Trigonal W3MoC2Si2 from first principles

This crystal was built from W3TiC2Si2 (P3m1; itself made from TiNb3Al2C2 by substitution) by replacing Ti by Mo.

We optimised the atoms and lattice with plane-wave PBEsol in our DFT code, keeping the symmetry. We then ran the hybrid HSE06 (our DFT code) and the hybrid HSE12s+SOC (our DFT code) on the result.

Computing times, on virtual CPUs of a shared AMD EPYC server
Method | k-points | One run
PBEsol (our DFT code) | 15×15×3 | 45 s on 1 CPU
r2SCAN (our DFT code) | 15×15×3 | 70 s on 1 CPU
MS0 (VASP) | 15×15×3 | not given
HSE06 (our DFT code) | 12×12×3 | 68 s on 6 CPUs
HSE12s+SOC (our DFT code) | 12×12×3 | 3.4 min on 16 CPUs
PBEsol+DMFT (w2dynamics) | 16×16×4 | not given
One run is the wall time to compute the 8-atom cell from scratch, at fixed geometry with those k-points, plus any analysis of its bands, orbitals and charges, which differs between methods. DMFT's k-points and times are for primitive cells, which can have fewer atoms, and one run covers its bands and all the iterations of its loop.

The formation energy's elemental references include diamond-cubic C. HSE06 tends to make a metal's bands too wide and its moments too large, so a GGA is often nearer to measurement. HSE12s+SOC tends to make a metal's bands too wide and its moments too large, so a GGA is often nearer to measurement. HSE12s is a refit of the screened hybrid HSE06, with more exact exchange of half the range. The density of states is a broadened average over interpolated bands, and can be 20% or more from the value at the Fermi level itself.

Property | Method and value
Formation energy (eV/atom) | PBEsol gives −0.051
Volume per atom (Å³) | PBEsol gives 12.66
Bulk modulus (GPa) | PBEsol gives 257
Density of states at E_F (states/eV per atom) | PBEsol gives 0.53, HSE06 gives 0.41, HSE12s+SOC gives 0.43
Shear modulus (GPa) | PBEsol gives 96
Debye temperature from elasticity (K) | PBEsol gives 406

It has no band gap in PBEsol, and the states at the Fermi level are mainly W d and Mo d. It has none in HSE06 or HSE12s+SOC either. MS0 in the program VASP disagrees on the formation energy, giving 0.232 eV/atom. Dynamical mean-field theory (PBEsol+DMFT in w2dynamics; U = 3.2 eV and J = 0.53 eV on Mo d) describes the paramagnet at 600 K. Such results depend on U and J. The paramagnet is a Fermi liquid. It has a mass enhancement of 1.0 and no large unscreened d moment.

At 0 K, PBEsol finds an imaginary vibration in a supercell of 400 atoms, which may only come from too few k-points.

data_W3MoC2Si2
_symmetry_space_group_name_H-M 'P3m1'
_symmetry_Int_Tables_number 156
_cell_length_a 3.087
_cell_length_b 3.087
_cell_length_c 12.274
_cell_angle_alpha 90
_cell_angle_beta 90
_cell_angle_gamma 120
loop_
_atom_site_label
_atom_site_fract_x
_atom_site_fract_y
_atom_site_fract_z
C1 0.6667 0.3333 0.5007
C2 0.6667 0.3333 0.9996
Si1 0.3333 0.6667 0.7498
Si2 0 0 0.2502
Mo1 0.3333 0.6667 0.407
W1 0 0 0.594
W2 0 0 0.9055
W3 0.3333 0.6667 0.0933